Relaxed structures: LiPS3

Films of LiPS3 with (110) faces were cut to different thicknesses. Each has the bulk's composition, and bare surfaces. The in-plane lattice was held at the bulk's, and all atoms relaxed.

LiPS3 (C2/m), relaxed in PBE (GPAW):
{"group": "C2/m", "cell": {"a": 11.305, "b": 7.168, "c": 6.718, "beta": 126.19}, "sites": [["Li", "4g", 0, 0.2417, 0], ["P", "4i", 0.1516, 0, 0.7274], ["S", "4h", 0, 0.2193, 0.5], ["S", "4i", 0.1774, 0.5, 0.2882], ["S", "4i", 0.1916, 0, 0.0623]]}

The (110) surface of LiPS3 (C2/m), 5.6 Å film, relaxed in PBE (GPAW):
10
Lattice="6.693 0 0 -3.3427 5.8231 0 0 0 16.6367" pbc="T T F"
S 5.456 0.082 6.717
S 1.832 1.718 6.673
S -1.706 4.209 7.104
P 0.637 0.281 7.385
Li 1.949 3.631 8.243
Li 3.761 0.785 8.393
P -1.62 4.135 9.252
S 0.723 0.208 9.533
S 0.254 4.335 9.92
S 3.878 2.699 9.963

The (110) surface of LiPS3 (C2/m), 11.3 Å film, relaxed in PBE (GPAW):
20
Lattice="6.693 0 0 -3.3427 5.8231 0 0 0 22.2731" pbc="T T F"
S 5.651 0.119 6.279
S -1.581 4.112 7.018
S 1.817 1.701 7.287
P 0.595 0.107 7.373
Li 3.885 0.447 7.934
P -1.55 3.907 9.131
S -3.051 5.4 9.473
Li 1.912 2.473 9.732
S 4.54 2.096 9.759
S 0.241 4.511 9.876
S 1.631 2.114 12.397
Li -0.039 4.152 12.542
S 4.026 4.528 12.514
S 4.923 1.224 12.8
P 3.422 2.718 13.142
Li 1.331 0.355 14.339
P 4.62 0.695 14.9
S 0.055 4.924 14.986
S 3.453 2.513 15.255
S 6.257 0.683 15.994

The (110) surface of LiPS3 (C2/m), 16.9 Å film, relaxed in PBE (GPAW):
30
Lattice="6.693 0 0 -3.3427 5.8231 0 0 0 27.9095" pbc="T T F"
S 5.648 0.047 6.31
S -1.513 4.166 7.006
S 1.75 1.733 7.332
P 0.587 0.093 7.41
Li 3.858 0.515 7.913
P -1.465 3.918 9.119
S -3.039 5.316 9.498
S 4.682 2.083 9.719
Li 2.095 2.723 9.665
S 0.281 4.605 9.87
S 1.683 2.097 12.105
Li 0.093 4.102 12.519
S 4.864 0.95 12.743
S 4.173 4.351 12.838
P 3.392 2.508 13.064
P 4.678 0.502 14.845
S 0.555 4.482 15.072
S 3.206 2.06 15.166
Li -2.058 4.731 15.39
S -0.306 0.913 15.805
S -2.247 4.228 18.04
Li 5.976 0.287 18.244
S 3.388 0.927 18.19
S 1.073 3.517 18.412
P -0.5 4.915 18.79
Li 4.212 2.495 19.997
P 0.79 2.917 20.5
S -0.373 1.277 20.577
S -0.452 4.667 20.904
S 2.422 2.963 21.599

The (110) surface of LiPS3 (C2/m), 22.5 Å film, relaxed in PBE (GPAW):
40
Lattice="6.693 0 0 -3.3427 5.8231 0 0 0 33.5459" pbc="T T F"
S 5.656 0.057 6.321
S -1.492 4.198 7.014
S 1.748 1.76 7.346
P 0.594 0.114 7.421
Li 3.859 0.534 7.916
P -1.452 3.937 9.127
S -3.029 5.33 9.507
S 4.694 2.101 9.717
Li 2.112 2.752 9.675
S 0.29 4.625 9.885
S 1.696 2.104 12.107
Li 0.107 4.089 12.531
S 4.878 0.965 12.725
S 4.185 4.349 12.865
P 3.4 2.503 13.083
P 4.727 0.513 14.829
S 0.649 4.476 15.069
S 3.205 2.007 15.17
Li -1.908 4.927 15.324
S -0.274 0.994 15.773
S -2.187 4.224 17.773
Li 6.141 0.292 18.221
S 1.028 3.211 18.376
S 3.584 0.742 18.477
P -0.495 4.706 18.717
P 0.832 2.715 20.463
S 0.048 0.87 20.681
S -0.645 4.254 20.82
Li 4.126 1.129 21.015
S 2.536 3.114 21.439
S 3.942 0.594 23.66
S -0.462 3.118 23.829
Li 2.121 2.466 23.871
S -2.774 5.711 24.038
P 5.684 1.281 24.419
Li 0.373 4.685 25.63
P 3.638 5.105 26.125
S 2.484 3.458 26.2
S 5.725 1.021 26.532
S -1.424 5.161 27.225
